Relaxed structures: Ca4Bi2O

Biaxial strain was applied to Ca4Bi2O in the (100) plane. Positive strain is tensile. The atoms and the rest of the lattice relaxed, so that the only stress is the imposed one.

Ca4Bi2O (I4/mmm), +1.5% biaxial strain in the (100) plane, relaxed in HSE06 (VASP):
{"group": "Immm", "cell": {"a": 4.71, "b": 4.815, "c": 16.804}, "sites": [["Bi", "4i", 0, 0, 0.3599], ["Ca", "2b", 0, 0.5, 0.5], ["Ca", "2d", 0, 0.5, 0], ["Ca", "4i", 0, 0, 0.1637], ["O", "2a", 0, 0, 0]]}

Ca4Bi2O (I4/mmm), +1.5% biaxial strain in the (100) plane, relaxed in PBEsol (VASP):
{"group": "Immm", "cell": {"a": 4.664, "b": 4.769, "c": 16.608}, "sites": [["Bi", "4i", 0, 0, 0.3595], ["Ca", "2b", 0, 0.5, 0.5], ["Ca", "2d", 0, 0.5, 0], ["Ca", "4i", 0, 0, 0.163], ["O", "2a", 0, 0, 0]]}

Ca4Bi2O (I4/mmm), +1.5% biaxial strain in the (100) plane, relaxed in r2SCAN (VASP):
{"group": "Immm", "cell": {"a": 4.709, "b": 4.815, "c": 16.769}, "sites": [["Bi", "4i", 0, 0, 0.36], ["Ca", "2b", 0, 0.5, 0.5], ["Ca", "2d", 0, 0.5, 0], ["Ca", "4i", 0, 0, 0.1635], ["O", "2a", 0, 0, 0]]}

Ca4Bi2O (I4/mmm), +3% biaxial strain in the (100) plane, relaxed in HSE06 (VASP):
{"group": "Immm", "cell": {"a": 4.676, "b": 4.887, "c": 17.052}, "sites": [["Bi", "4i", 0, 0, 0.3603], ["Ca", "2b", 0, 0.5, 0.5], ["Ca", "2d", 0, 0.5, 0], ["Ca", "4i", 0, 0, 0.1638], ["O", "2a", 0, 0, 0]]}

Ca4Bi2O (I4/mmm), +3% biaxial strain in the (100) plane, relaxed in PBEsol (VASP):
{"group": "Immm", "cell": {"a": 4.632, "b": 4.84, "c": 16.853}, "sites": [["Bi", "4i", 0, 0, 0.3599], ["Ca", "2b", 0, 0.5, 0.5], ["Ca", "2d", 0, 0.5, 0], ["Ca", "4i", 0, 0, 0.1631], ["O", "2a", 0, 0, 0]]}

Ca4Bi2O (I4/mmm), +3% biaxial strain in the (100) plane, relaxed in r2SCAN (VASP):
{"group": "Immm", "cell": {"a": 4.678, "b": 4.886, "c": 17.017}, "sites": [["Bi", "4i", 0, 0, 0.3605], ["Ca", "2b", 0, 0.5, 0.5], ["Ca", "2d", 0, 0.5, 0], ["Ca", "4i", 0, 0, 0.1636], ["O", "2a", 0, 0, 0]]}

Ca4Bi2O (I4/mmm), +4.5% biaxial strain in the (100) plane, relaxed in HSE06 (VASP):
{"group": "Immm", "cell": {"a": 4.646, "b": 4.958, "c": 17.301}, "sites": [["Bi", "4i", 0, 0, 0.3608], ["Ca", "2b", 0, 0.5, 0.5], ["Ca", "2d", 0, 0.5, 0], ["Ca", "4i", 0, 0, 0.1639], ["O", "2a", 0, 0, 0]]}

Ca4Bi2O (I4/mmm), +4.5% biaxial strain in the (100) plane, relaxed in PBEsol (VASP):
{"group": "Immm", "cell": {"a": 4.603, "b": 4.91, "c": 17.099}, "sites": [["Bi", "4i", 0, 0, 0.3604], ["Ca", "2b", 0, 0.5, 0.5], ["Ca", "2d", 0, 0.5, 0], ["Ca", "4i", 0, 0, 0.1631], ["O", "2a", 0, 0, 0]]}

Ca4Bi2O (I4/mmm), +4.5% biaxial strain in the (100) plane, relaxed in r2SCAN (VASP):
{"group": "Immm", "cell": {"a": 4.649, "b": 4.957, "c": 17.265}, "sites": [["Bi", "4i", 0, 0, 0.3609], ["Ca", "2b", 0, 0.5, 0.5], ["Ca", "2d", 0, 0.5, 0], ["Ca", "4i", 0, 0, 0.1637], ["O", "2a", 0, 0, 0]]}

Ca4Bi2O (I4/mmm), +4.5% biaxial strain in the (100) plane, other dimensions held, relaxed in HSE06 (VASP):
{"group": "Immm", "cell": {"a": 4.744, "b": 4.958, "c": 17.301}, "sites": [["Bi", "4i", 0, 0, 0.3611], ["Ca", "2b", 0, 0.5, 0.5], ["Ca", "2d", 0, 0.5, 0], ["Ca", "4i", 0, 0, 0.1628], ["O", "2a", 0, 0, 0]]}

Ca4Bi2O (I4/mmm), +4.5% biaxial strain in the (100) plane, other dimensions held, relaxed in PBEsol (VASP):
{"group": "Immm", "cell": {"a": 4.699, "b": 4.91, "c": 17.099}, "sites": [["Bi", "4i", 0, 0, 0.3608], ["Ca", "2b", 0, 0.5, 0.5], ["Ca", "2d", 0, 0.5, 0], ["Ca", "4i", 0, 0, 0.1621], ["O", "2a", 0, 0, 0]]}

Ca4Bi2O (I4/mmm), +4.5% biaxial strain in the (100) plane, other dimensions held, relaxed in r2SCAN (VASP):
{"group": "Immm", "cell": {"a": 4.744, "b": 4.957, "c": 17.265}, "sites": [["Bi", "4i", 0, 0, 0.3613], ["Ca", "2b", 0, 0.5, 0.5], ["Ca", "2d", 0, 0.5, 0], ["Ca", "4i", 0, 0, 0.1626], ["O", "2a", 0, 0, 0]]}
